Relaxed structures: YPd2In

In YPd2In, every In atom was replaced by Zn or Ga. Each began in the structure of YPd2In, and the atoms and the lattice relaxed within its symmetry.

YPd2In (Fm-3m), relaxed in r2SCAN (our DFT code):
{"group": "Fm-3m", "cell": {"a": 6.751}, "sites": [["In", "4b", 0, 0, 0.5], ["Pd", "8c", 0.25, 0.25, 0.25], ["Y", "4a", 0, 0, 0]]}

YPd2In (Fm-3m), relaxed in BLYP (Quantum ESPRESSO):
{"group": "Fm-3m", "cell": {"a": 6.923}, "sites": [["In", "4b", 0, 0, 0.5], ["Pd", "8c", 0.25, 0.25, 0.25], ["Y", "4a", 0, 0, 0]]}

YPd2In (Fm-3m), relaxed in r2SCAN-L (VASP):
{"group": "Fm-3m", "cell": {"a": 6.783}, "sites": [["In", "4b", 0, 0, 0.5], ["Pd", "8c", 0.25, 0.25, 0.25], ["Y", "4a", 0, 0, 0]]}

YPd2In (Fm-3m), relaxed in MS2 (GPAW):
{"group": "Fm-3m", "cell": {"a": 6.715}, "sites": [["In", "4b", 0, 0, 0.5], ["Pd", "8c", 0.25, 0.25, 0.25], ["Y", "4a", 0, 0, 0]]}

YPd2In (Fm-3m), relaxed in HISS (our DFT code):
{"group": "Fm-3m", "cell": {"a": 6.76}, "sites": [["In", "4b", 0, 0, 0.5], ["Pd", "8c", 0.25, 0.25, 0.25], ["Y", "4a", 0, 0, 0]]}

YPd2In (Fm-3m), relaxed in HSE06 (our DFT code):
{"group": "Fm-3m", "cell": {"a": 6.765}, "sites": [["In", "4b", 0, 0, 0.5], ["Pd", "8c", 0.25, 0.25, 0.25], ["Y", "4a", 0, 0, 0]]}

YPd2Zn (Fm-3m), relaxed in r2SCAN (our DFT code):
{"group": "Fm-3m", "cell": {"a": 6.568}, "sites": [["Pd", "8c", 0.25, 0.25, 0.25], ["Y", "4a", 0, 0, 0], ["Zn", "4b", 0, 0, 0.5]]}

YPd2Zn (Fm-3m), relaxed in PBEsol (our DFT code):
{"group": "Fm-3m", "cell": {"a": 6.512}, "sites": [["Pd", "8c", 0.25, 0.25, 0.25], ["Y", "4a", 0, 0, 0], ["Zn", "4b", 0, 0, 0.5]]}

YPd2Zn (Fm-3m), relaxed in BLYP (Quantum ESPRESSO):
{"group": "Fm-3m", "cell": {"a": 6.742}, "sites": [["Pd", "8c", 0.25, 0.25, 0.25], ["Y", "4a", 0, 0, 0], ["Zn", "4b", 0, 0, 0.5]]}

YPd2Zn (Fm-3m), relaxed in r2SCAN-L (VASP):
{"group": "Fm-3m", "cell": {"a": 6.599}, "sites": [["Pd", "8c", 0.25, 0.25, 0.25], ["Y", "4a", 0, 0, 0], ["Zn", "4b", 0, 0, 0.5]]}

YPd2Zn (Fm-3m), relaxed in MS2 (GPAW):
{"group": "Fm-3m", "cell": {"a": 6.536}, "sites": [["Pd", "8c", 0.25, 0.25, 0.25], ["Y", "4a", 0, 0, 0], ["Zn", "4b", 0, 0, 0.5]]}

YPd2Zn (Fm-3m), relaxed in HISS (our DFT code):
{"group": "Fm-3m", "cell": {"a": 6.602}, "sites": [["Pd", "8c", 0.25, 0.25, 0.25], ["Y", "4a", 0, 0, 0], ["Zn", "4b", 0, 0, 0.5]]}

YPd2Zn (Fm-3m), relaxed in HSE06 (our DFT code):
{"group": "Fm-3m", "cell": {"a": 6.602}, "sites": [["Pd", "8c", 0.25, 0.25, 0.25], ["Y", "4a", 0, 0, 0], ["Zn", "4b", 0, 0, 0.5]]}

YPd2Zn (Fm-3m), relaxed in LDA (SIESTA):
{"group": "Fm-3m", "cell": {"a": 6.437}, "sites": [["Pd", "8c", 0.25, 0.25, 0.25], ["Y", "4a", 0, 0, 0], ["Zn", "4b", 0, 0, 0.5]]}

YPd2Ga (Fm-3m), unstable to distortion according to a learned potential, relaxed in PBEsol (our DFT code):
{"group": "Fm-3m", "cell": {"a": 6.526}, "sites": [["Ga", "4b", 0, 0, 0.5], ["Pd", "8c", 0.25, 0.25, 0.25], ["Y", "4a", 0, 0, 0]]}

YPd2Ga (Fm-3m), unstable to distortion according to a learned potential, relaxed in BLYP (Quantum ESPRESSO):
{"group": "Fm-3m", "cell": {"a": 6.757}, "sites": [["Ga", "4b", 0, 0, 0.5], ["Pd", "8c", 0.25, 0.25, 0.25], ["Y", "4a", 0, 0, 0]]}

YPd2Ga (Fm-3m), unstable to distortion according to a learned potential, relaxed in r2SCAN-L (VASP):
{"group": "Fm-3m", "cell": {"a": 6.603}, "sites": [["Ga", "4b", 0, 0, 0.5], ["Pd", "8c", 0.25, 0.25, 0.25], ["Y", "4a", 0, 0, 0]]}

YPd2Ga (Fm-3m), unstable to distortion according to a learned potential, relaxed in MS2 (GPAW):
{"group": "Fm-3m", "cell": {"a": 6.549}, "sites": [["Ga", "4b", 0, 0, 0.5], ["Pd", "8c", 0.25, 0.25, 0.25], ["Y", "4a", 0, 0, 0]]}

YPd2Ga (Fm-3m), unstable to distortion according to a learned potential, relaxed in HISS (our DFT code):
{"group": "Fm-3m", "cell": {"a": 6.59}, "sites": [["Ga", "4b", 0, 0, 0.5], ["Pd", "8c", 0.25, 0.25, 0.25], ["Y", "4a", 0, 0, 0]]}

YPd2Ga (Fm-3m), unstable to distortion according to a learned potential, relaxed in HSE06 (our DFT code):
{"group": "Fm-3m", "cell": {"a": 6.596}, "sites": [["Ga", "4b", 0, 0, 0.5], ["Pd", "8c", 0.25, 0.25, 0.25], ["Y", "4a", 0, 0, 0]]}

YPd2Ga (Fm-3m), unstable to distortion according to a learned potential, relaxed in LDA (SIESTA):
{"group": "Fm-3m", "cell": {"a": 6.472}, "sites": [["Ga", "4b", 0, 0, 0.5], ["Pd", "8c", 0.25, 0.25, 0.25], ["Y", "4a", 0, 0, 0]]}
